Relaxed structures: ScRu2RhGa4

In ScRu2RhGa4, one Ga atom in 16 (next to 6 Ga, 1 Rh, 4 Ru and 3 Sc) was replaced by In or Sn. All runs used one cell of 32 atoms, in which the atoms and the lattice relaxed.

ScRu2RhGa4 (R-3m), relaxed in r2SCAN-L (VASP):
{"group": "R-3m", "cell": {"a": 4.315, "c": 21.81}, "sites": [["Ga", "6c", 0, 0, 0.1306], ["Ga", "6c", 0, 0, 0.3829], ["Rh", "3b", 0, 0, 0.5], ["Ru", "6c", 0, 0, 0.2511], ["Sc", "3a", 0, 0, 0]]}

ScRu2RhGa4 (R-3m), relaxed in r2SCAN+rVV10 (our DFT code):
{"group": "R-3m", "cell": {"a": 4.284, "c": 21.657}, "sites": [["Ga", "6c", 0, 0, 0.1306], ["Ga", "6c", 0, 0, 0.3832], ["Rh", "3b", 0, 0, 0.5], ["Ru", "6c", 0, 0, 0.2508], ["Sc", "3a", 0, 0, 0]]}

ScRu2RhGa4 (R-3m), relaxed in HSE06 (our DFT code):
{"group": "R-3m", "cell": {"a": 4.292, "c": 21.672}, "sites": [["Ga", "6c", 0, 0, 0.1311], ["Ga", "6c", 0, 0, 0.3834], ["Rh", "3b", 0, 0, 0.5], ["Ru", "6c", 0, 0, 0.251], ["Sc", "3a", 0, 0, 0]]}

In substituting for Ga (next to 6 Ga, 1 Rh, 4 Ru and 3 Sc) in ScRu2RhGa4 (R-3m), 1 in 16, relaxed in r2SCAN (our DFT code):
{"group": "R3m", "cell": {"a": 8.523, "c": 22.787}, "sites": [["Ga", "3a", 0, 0, 0.1287], ["Ga", "3a", 0, 0, 0.4037], ["Ga", "3a", 0, 0, 0.8694], ["Ga", "9b", 0.0012, 0.5006, 0.8709], ["Ga", "9b", 0.005, 0.5025, 0.6067], ["Ga", "9b", 0.0057, 0.5029, 0.3834], ["Ga", "9b", 0.1668, 0.3336, 0.4632], ["In", "3a", 0, 0, 0.629], ["Rh", "3a", 0, 0, 0.5087], ["Rh", "9b", 0.0004, 0.5002, 0.4967], ["Ru", "3a", 0, 0, 0.244], ["Ru", "3a", 0, 0, 0.7529], ["Ru", "9b", 0.0044, 0.5022, 0.7537], ["Ru", "9b", 0.1691, 0.3381, 0.5788], ["Sc", "3a", 0, 0, 0.9993], ["Sc", "9b", 0.0404, 0.5202, 0.0014]]}

In substituting for Ga (next to 6 Ga, 1 Rh, 4 Ru and 3 Sc) in ScRu2RhGa4 (R-3m), 1 in 16, relaxed in PBEsol (our DFT code):
{"group": "R3m", "cell": {"a": 8.574, "c": 21.924}, "sites": [["Ga", "3a", 0, 0, 0.1293], ["Ga", "3a", 0, 0, 0.6052], ["Ga", "3a", 0, 0, 0.8696], ["Ga", "9b", 0.0002, 0.5001, 0.8699], ["Ga", "9b", 0.1671, 0.3342, 0.4636], ["Ga", "9b", 0.1695, 0.3391, 0.7202], ["Ga", "9b", 0.17, 0.34, 0.9526], ["In", "3a", 0, 0, 0.373], ["Rh", "3a", 0, 0, 0.495], ["Rh", "9b", 0.001, 0.5005, 0.5022], ["Ru", "3a", 0, 0, 0.2469], ["Ru", "3a", 0, 0, 0.7512], ["Ru", "9b", 0.0061, 0.503, 0.7517], ["Ru", "9b", 0.1685, 0.337, 0.584], ["Sc", "3a", 0, 0, 0.9985], ["Sc", "9b", 0.1811, 0.3622, 0.3329]]}

In substituting for Ga (next to 6 Ga, 1 Rh, 4 Ru and 3 Sc) in ScRu2RhGa4 (R-3m), 1 in 16, relaxed in r2SCAN-L (VASP):
{"group": "R3m", "cell": {"a": 8.559, "c": 22.9}, "sites": [["Ga", "3a", 0, 0, 0.1288], ["Ga", "3a", 0, 0, 0.4027], ["Ga", "3a", 0, 0, 0.8696], ["Ga", "9b", 0, 0.5, 0.1301], ["Ga", "9b", 0.0012, 0.5006, 0.8706], ["Ga", "9b", 0.0046, 0.5023, 0.6074], ["Ga", "9b", 0.0058, 0.5029, 0.3832], ["In", "3a", 0, 0, 0.6291], ["Rh", "3a", 0, 0, 0.5081], ["Rh", "9b", 0.0006, 0.5003, 0.4969], ["Ru", "3a", 0, 0, 0.244], ["Ru", "3a", 0, 0, 0.7529], ["Ru", "9b", 0.0051, 0.5025, 0.7532], ["Ru", "9b", 0.169, 0.338, 0.579], ["Sc", "3a", 0, 0, 0.9994], ["Sc", "9b", 0.0402, 0.5201, 0.0014]]}

In substituting for Ga (next to 6 Ga, 1 Rh, 4 Ru and 3 Sc) in ScRu2RhGa4 (R-3m), 1 in 16, relaxed in r2SCAN+rVV10 (our DFT code):
{"group": "R3m", "cell": {"a": 8.528, "c": 22.409}, "sites": [["Ga", "3a", 0, 0, 0.3699], ["Ga", "3a", 0, 0, 0.6289], ["Ga", "3a", 0, 0, 0.9019], ["Ga", "9b", 0.0013, 0.5006, 0.3706], ["Ga", "9b", 0.0047, 0.5023, 0.1088], ["Ga", "9b", 0.0063, 0.5032, 0.8818], ["Ga", "9b", 0.1668, 0.3336, 0.9634], ["In", "3a", 0, 0, 0.1288], ["Rh", "3a", 0, 0, 0.0084], ["Rh", "9b", 0.0002, 0.5001, 0.9968], ["Ru", "3a", 0, 0, 0.2531], ["Ru", "3a", 0, 0, 0.7447], ["Ru", "9b", 0.004, 0.502, 0.2522], ["Ru", "9b", 0.1694, 0.3388, 0.0802], ["Sc", "3a", 0, 0, 0.4997], ["Sc", "9b", 0.0373, 0.5187, 0.5012]]}

In substituting for Ga (next to 6 Ga, 1 Rh, 4 Ru and 3 Sc) in ScRu2RhGa4 (R-3m), 1 in 16, relaxed in HSE06 (our DFT code):
{"group": "R3m", "cell": {"a": 8.5, "c": 22.866}, "sites": [["Ga", "3a", 0, 0, 0.0953], ["Ga", "3a", 0, 0, 0.3713], ["Ga", "3a", 0, 0, 0.6312], ["Ga", "9b", 0.0011, 0.5005, 0.3698], ["Ga", "9b", 0.1671, 0.3342, 0.9625], ["Ga", "9b", 0.169, 0.3381, 0.2275], ["Ga", "9b", 0.1691, 0.3381, 0.449], ["In", "3a", 0, 0, 0.8716], ["Rh", "3a", 0, 0, 0.9912], ["Rh", "9b", 0.1667, 0.3334, 0.3366], ["Ru", "3a", 0, 0, 0.2559], ["Ru", "3a", 0, 0, 0.7476], ["Ru", "9b", 0.0056, 0.5028, 0.2551], ["Ru", "9b", 0.1681, 0.3362, 0.0792], ["Sc", "3a", 0, 0, 0.5016], ["Sc", "9b", 0.1869, 0.3738, 0.8316]]}

Sn substituting for Ga (next to 6 Ga, 1 Rh, 4 Ru and 3 Sc) in ScRu2RhGa4 (R-3m), 1 in 16, relaxed in r2SCAN (our DFT code):
{"group": "R3m", "cell": {"a": 8.479, "c": 23.22}, "sites": [["Ga", "3a", 0, 0, 0.3696], ["Ga", "3a", 0, 0, 0.6298], ["Ga", "3a", 0, 0, 0.9029], ["Ga", "9b", 0.0027, 0.5014, 0.8869], ["Ga", "9b", 0.0028, 0.5014, 0.3699], ["Ga", "9b", 0.0067, 0.5034, 0.1058], ["Ga", "9b", 0.1668, 0.3335, 0.9631], ["Rh", "3a", 0, 0, 0.0064], ["Rh", "9b", 0.0028, 0.5014, 0.9976], ["Ru", "3a", 0, 0, 0.2498], ["Ru", "3a", 0, 0, 0.7445], ["Ru", "9b", 0.0009, 0.5004, 0.7442], ["Ru", "9b", 0.0048, 0.5024, 0.2545], ["Sc", "3a", 0, 0, 0.5001], ["Sc", "9b", 0.0398, 0.5199, 0.5012], ["Sn", "3a", 0, 0, 0.1271]]}

Sn substituting for Ga (next to 6 Ga, 1 Rh, 4 Ru and 3 Sc) in ScRu2RhGa4 (R-3m), 1 in 16, relaxed in PBEsol (our DFT code):
{"group": "R3m", "cell": {"a": 8.504, "c": 22.529}, "sites": [["Ga", "3a", 0, 0, 0.0996], ["Ga", "3a", 0, 0, 0.3707], ["Ga", "3a", 0, 0, 0.6301], ["Ga", "9b", 0, 0.5, 0.3703], ["Ga", "9b", 0.1683, 0.3365, 0.9634], ["Ga", "9b", 0.1685, 0.337, 0.4504], ["Ga", "9b", 0.1696, 0.3393, 0.224], ["Rh", "3a", 0, 0, 0.993], ["Rh", "9b", 0.168, 0.336, 0.3359], ["Ru", "3a", 0, 0, 0.2547], ["Ru", "3a", 0, 0, 0.7494], ["Ru", "9b", 0.0001, 0.5, 0.2532], ["Ru", "9b", 0.1691, 0.3382, 0.0809], ["Sc", "3a", 0, 0, 0.4996], ["Sc", "9b", 0.1853, 0.3706, 0.8323], ["Sn", "3a", 0, 0, 0.8721]]}

Sn substituting for Ga (next to 6 Ga, 1 Rh, 4 Ru and 3 Sc) in ScRu2RhGa4 (R-3m), 1 in 16, relaxed in r2SCAN-L (VASP):
{"group": "R3m", "cell": {"a": 8.519, "c": 23.318}, "sites": [["Ga", "3a", 0, 0, 0.098], ["Ga", "3a", 0, 0, 0.37], ["Ga", "3a", 0, 0, 0.6303], ["Ga", "9b", 0.1667, 0.3335, 0.7036], ["Ga", "9b", 0.1679, 0.3358, 0.4466], ["Ga", "9b", 0.1681, 0.3362, 0.9634], ["Ga", "9b", 0.1699, 0.3398, 0.2269], ["Rh", "3a", 0, 0, 0.9941], ["Rh", "9b", 0.1681, 0.3362, 0.3356], ["Ru", "3a", 0, 0, 0.2552], ["Ru", "3a", 0, 0, 0.7503], ["Ru", "9b", 0.167, 0.334, 0.5891], ["Ru", "9b", 0.1692, 0.3385, 0.079], ["Sc", "3a", 0, 0, 0.4998], ["Sc", "9b", 0.1861, 0.3722, 0.8321], ["Sn", "3a", 0, 0, 0.873]]}

Sn substituting for Ga (next to 6 Ga, 1 Rh, 4 Ru and 3 Sc) in ScRu2RhGa4 (R-3m), 1 in 16, relaxed in r2SCAN+rVV10 (our DFT code):
{"group": "R3m", "cell": {"a": 8.474, "c": 22.915}, "sites": [["Ga", "3a", 0, 0, 0.0976], ["Ga", "3a", 0, 0, 0.3706], ["Ga", "3a", 0, 0, 0.6304], ["Ga", "9b", 0.0002, 0.5001, 0.3703], ["Ga", "9b", 0.1681, 0.3362, 0.9634], ["Ga", "9b", 0.1682, 0.3365, 0.4481], ["Ga", "9b", 0.1698, 0.3396, 0.2265], ["Rh", "3a", 0, 0, 0.9931], ["Rh", "9b", 0.1681, 0.3361, 0.3358], ["Ru", "3a", 0, 0, 0.2555], ["Ru", "3a", 0, 0, 0.7499], ["Ru", "9b", 0.1669, 0.3338, 0.5879], ["Ru", "9b", 0.1691, 0.3381, 0.0794], ["Sc", "3a", 0, 0, 0.5], ["Sc", "9b", 0.1863, 0.3725, 0.8321], ["Sn", "3a", 0, 0, 0.8725]]}

Sn substituting for Ga (next to 6 Ga, 1 Rh, 4 Ru and 3 Sc) in ScRu2RhGa4 (R-3m), 1 in 16, relaxed in HSE06 (our DFT code):
{"group": "R3m", "cell": {"a": 8.445, "c": 23.399}, "sites": [["Ga", "3a", 0, 0, 0.3693], ["Ga", "3a", 0, 0, 0.6303], ["Ga", "3a", 0, 0, 0.9033], ["Ga", "9b", 0.0026, 0.5013, 0.8883], ["Ga", "9b", 0.0026, 0.5013, 0.3695], ["Ga", "9b", 0.0071, 0.5035, 0.105], ["Ga", "9b", 0.1668, 0.3337, 0.9635], ["Rh", "3a", 0, 0, 0.0056], ["Rh", "9b", 0.0024, 0.5012, 0.9978], ["Ru", "3a", 0, 0, 0.2495], ["Ru", "3a", 0, 0, 0.7451], ["Ru", "9b", 0.0011, 0.5005, 0.7437], ["Ru", "9b", 0.0041, 0.502, 0.2545], ["Sc", "3a", 0, 0, 0.5002], ["Sc", "9b", 0.0391, 0.5196, 0.5012], ["Sn", "3a", 0, 0, 0.1263]]}
